Relaxed structures: AgLi2IrH6

Biaxial strain was applied to AgLi2IrH6 in the (0001) plane. Positive strain is tensile. Indices refer to the conventional cell of the ordered crystal (P-3m1). The atoms and the rest of the lattice relaxed, so that the only stress is the imposed one.

AgLi2IrH6 (P-3m1), unstable to distortion according to a learned potential, relaxed in r2SCAN (VASP):
{"group": "P-3m1", "cell": {"a": 4.764, "c": 5.415}, "sites": [["Ag", "1a", 0, 0, 0], ["H", "6i", 0.1653, 0.3307, 0.6782], ["Ir", "1b", 0, 0, 0.5], ["Li", "2d", "1/3", "2/3", 0.4046]]}

AgLi2IrH6 (P-3m1), unstable to distortion according to a learned potential, relaxed in AM05 (VASP):
{"group": "P-3m1", "cell": {"a": 4.764, "c": 5.355}, "sites": [["Ag", "1a", 0, 0, 0], ["H", "6i", 0.1657, 0.3315, 0.6809], ["Ir", "1b", 0, 0, 0.5], ["Li", "2d", "1/3", "2/3", 0.3963]]}

AgLi2IrH6 (P-3m1), unstable to distortion according to a learned potential, relaxed in vdW-DF2 (VASP):
{"group": "P-3m1", "cell": {"a": 4.903, "c": 5.604}, "sites": [["Ag", "1a", 0, 0, 0], ["H", "6i", 0.165, 0.3301, 0.6718], ["Ir", "1b", 0, 0, 0.5], ["Li", "2d", "1/3", "2/3", 0.4243]]}

AgLi2IrH6 (P-3m1), -1% biaxial strain in the (0001) plane, relaxed in HSE06 (VASP):
{"group": "P-3m1", "cell": {"a": 4.734, "c": 5.444}, "sites": [["Ag", "1a", 0, 0, 0], ["H", "6i", 0.1659, 0.3317, 0.6776], ["Ir", "1b", 0, 0, 0.5], ["Li", "2d", "1/3", "2/3", 0.4078]]}

AgLi2IrH6 (P-3m1), -1% biaxial strain in the (0001) plane, relaxed in PBEsol (Quantum ESPRESSO):
{"group": "P-3m1", "cell": {"a": 4.677, "c": 5.349}, "sites": [["Ag", "1a", 0, 0, 0], ["H", "6i", 0.1688, 0.3377, 0.6809], ["Ir", "1b", 0, 0, 0.5], ["Li", "2d", "1/3", "2/3", 0.3896]]}

AgLi2IrH6 (P-3m1), -1% biaxial strain in the (0001) plane, relaxed in r2SCAN (VASP):
{"group": "P-3m1", "cell": {"a": 4.718, "c": 5.419}, "sites": [["Ag", "1a", 0, 0, 0], ["H", "6i", 0.1666, 0.3332, 0.6785], ["Ir", "1b", 0, 0, 0.5], ["Li", "2d", "1/3", "2/3", 0.4023]]}

AgLi2IrH6 (P-3m1), -1% biaxial strain in the (0001) plane, relaxed in AM05 (VASP):
{"group": "P-3m1", "cell": {"a": 4.715, "c": 5.356}, "sites": [["Ag", "1a", 0, 0, 0], ["H", "6i", 0.1672, 0.3345, 0.6811], ["Ir", "1b", 0, 0, 0.5], ["Li", "2d", "1/3", "2/3", 0.3935]]}

AgLi2IrH6 (P-3m1), -1% biaxial strain in the (0001) plane, relaxed in vdW-DF2 (VASP):
{"group": "P-3m1", "cell": {"a": 4.859, "c": 5.608}, "sites": [["Ag", "1a", 0, 0, 0], ["H", "6i", 0.1662, 0.3323, 0.6724], ["Ir", "1b", 0, 0, 0.5], ["Li", "2d", "1/3", "2/3", 0.4213]]}

AgLi2IrH6 (P-3m1), -0.5% biaxial strain in the (0001) plane, relaxed in HSE06 (VASP):
{"group": "P-3m1", "cell": {"a": 4.757, "c": 5.442}, "sites": [["Ag", "1a", 0, 0, 0], ["H", "6i", 0.1652, 0.3303, 0.6775], ["Ir", "1b", 0, 0, 0.5], ["Li", "2d", "1/3", "2/3", 0.4095]]}

AgLi2IrH6 (P-3m1), -0.5% biaxial strain in the (0001) plane, relaxed in PBEsol (Quantum ESPRESSO):
{"group": "P-3m1", "cell": {"a": 4.701, "c": 5.348}, "sites": [["Ag", "1a", 0, 0, 0], ["H", "6i", 0.1681, 0.3362, 0.6808], ["Ir", "1b", 0, 0, 0.5], ["Li", "2d", "1/3", "2/3", 0.3912]]}

AgLi2IrH6 (P-3m1), -0.5% biaxial strain in the (0001) plane, relaxed in AM05 (VASP):
{"group": "P-3m1", "cell": {"a": 4.739, "c": 5.355}, "sites": [["Ag", "1a", 0, 0, 0], ["H", "6i", 0.1665, 0.333, 0.681], ["Ir", "1b", 0, 0, 0.5], ["Li", "2d", "1/3", "2/3", 0.3949]]}

AgLi2IrH6 (P-3m1), -0.5% biaxial strain in the (0001) plane, relaxed in vdW-DF2 (VASP):
{"group": "P-3m1", "cell": {"a": 4.883, "c": 5.607}, "sites": [["Ag", "1a", 0, 0, 0], ["H", "6i", 0.1655, 0.3311, 0.6722], ["Ir", "1b", 0, 0, 0.5], ["Li", "2d", "1/3", "2/3", 0.4235]]}

AgLi2IrH6 (P-3m1), +0.5% biaxial strain in the (0001) plane, relaxed in PBEsol (Quantum ESPRESSO):
{"group": "P-3m1", "cell": {"a": 4.748, "c": 5.347}, "sites": [["Ag", "1a", 0, 0, 0], ["H", "6i", 0.1666, 0.3333, 0.6807], ["Ir", "1b", 0, 0, 0.5], ["Li", "2d", "1/3", "2/3", 0.3945]]}

AgLi2IrH6 (P-3m1), +0.5% biaxial strain in the (0001) plane, relaxed in r2SCAN (VASP):
{"group": "P-3m1", "cell": {"a": 4.789, "c": 5.414}, "sites": [["Ag", "1a", 0, 0, 0], ["H", "6i", 0.1647, 0.3295, 0.6781], ["Ir", "1b", 0, 0, 0.5], ["Li", "2d", "1/3", "2/3", 0.4053]]}

AgLi2IrH6 (P-3m1), +0.5% biaxial strain in the (0001) plane, relaxed in AM05 (VASP):
{"group": "P-3m1", "cell": {"a": 4.786, "c": 5.354}, "sites": [["Ag", "1a", 0, 0, 0], ["H", "6i", 0.165, 0.3301, 0.681], ["Ir", "1b", 0, 0, 0.5], ["Li", "2d", "1/3", "2/3", 0.3983]]}

AgLi2IrH6 (P-3m1), +0.5% biaxial strain in the (0001) plane, relaxed in vdW-DF2 (VASP):
{"group": "P-3m1", "cell": {"a": 4.932, "c": 5.605}, "sites": [["Ag", "1a", 0, 0, 0], ["H", "6i", 0.1642, 0.3284, 0.672], ["Ir", "1b", 0, 0, 0.5], ["Li", "2d", "1/3", "2/3", 0.429]]}

AgLi2IrH6 (P-3m1), +1% biaxial strain in the (0001) plane, relaxed in HSE06 (VASP):
{"group": "P-3m1", "cell": {"a": 4.829, "c": 5.44}, "sites": [["Ag", "1a", 0, 0, 0], ["H", "6i", 0.1631, 0.3263, 0.6772], ["Ir", "1b", 0, 0, 0.5], ["Li", "2d", "1/3", "2/3", 0.4143]]}

AgLi2IrH6 (P-3m1), +1% biaxial strain in the (0001) plane, relaxed in PBEsol (Quantum ESPRESSO):
{"group": "P-3m1", "cell": {"a": 4.771, "c": 5.346}, "sites": [["Ag", "1a", 0, 0, 0], ["H", "6i", 0.1659, 0.3318, 0.6807], ["Ir", "1b", 0, 0, 0.5], ["Li", "2d", "1/3", "2/3", 0.3961]]}

AgLi2IrH6 (P-3m1), +1% biaxial strain in the (0001) plane, relaxed in AM05 (VASP):
{"group": "P-3m1", "cell": {"a": 4.81, "c": 5.354}, "sites": [["Ag", "1a", 0, 0, 0], ["H", "6i", 0.1643, 0.3286, 0.681], ["Ir", "1b", 0, 0, 0.5], ["Li", "2d", "1/3", "2/3", 0.4001]]}

AgLi2IrH6 (P-3m1), +1% biaxial strain in the (0001) plane, relaxed in vdW-DF2 (VASP):
{"group": "P-3m1", "cell": {"a": 4.957, "c": 5.603}, "sites": [["Ag", "1a", 0, 0, 0], ["H", "6i", 0.1636, 0.3272, 0.6717], ["Ir", "1b", 0, 0, 0.5], ["Li", "2d", "1/3", "2/3", 0.4312]]}

AgLi2IrH6 (P-3m1), +1% biaxial strain in the (0001) plane, other dimensions held, relaxed in HSE06 (VASP):
{"group": "P-3m1", "cell": {"a": 4.829, "c": 5.441}, "sites": [["Ag", "1a", 0, 0, 0], ["H", "6i", 0.1631, 0.3263, 0.6772], ["Ir", "1b", 0, 0, 0.5], ["Li", "2d", "1/3", "2/3", 0.4145]]}

AgLi2IrH6 (P-3m1), +1% biaxial strain in the (0001) plane, other dimensions held, relaxed in PBEsol (Quantum ESPRESSO):
{"group": "P-3m1", "cell": {"a": 4.771, "c": 5.347}, "sites": [["Ag", "1a", 0, 0, 0], ["H", "6i", 0.1659, 0.3318, 0.6807], ["Ir", "1b", 0, 0, 0.5], ["Li", "2d", "1/3", "2/3", 0.3962]]}

AgLi2IrH6 (P-3m1), +1% biaxial strain in the (0001) plane, other dimensions held, relaxed in r2SCAN (VASP):
{"group": "P-3m1", "cell": {"a": 4.813, "c": 5.417}, "sites": [["Ag", "1a", 0, 0, 0], ["H", "6i", 0.1639, 0.3277, 0.6781], ["Ir", "1b", 0, 0, 0.5], ["Li", "2d", "1/3", "2/3", 0.409]]}

AgLi2IrH6 (P-3m1), +1% biaxial strain in the (0001) plane, other dimensions held, relaxed in AM05 (VASP):
{"group": "P-3m1", "cell": {"a": 4.81, "c": 5.355}, "sites": [["Ag", "1a", 0, 0, 0], ["H", "6i", 0.1643, 0.3286, 0.6809], ["Ir", "1b", 0, 0, 0.5], ["Li", "2d", "1/3", "2/3", 0.4001]]}

AgLi2IrH6 (P-3m1), +1% biaxial strain in the (0001) plane, other dimensions held, relaxed in vdW-DF2 (VASP):
{"group": "P-3m1", "cell": {"a": 4.957, "c": 5.605}, "sites": [["Ag", "1a", 0, 0, 0], ["H", "6i", 0.1636, 0.3272, 0.6716], ["Ir", "1b", 0, 0, 0.5], ["Li", "2d", "1/3", "2/3", 0.4311]]}
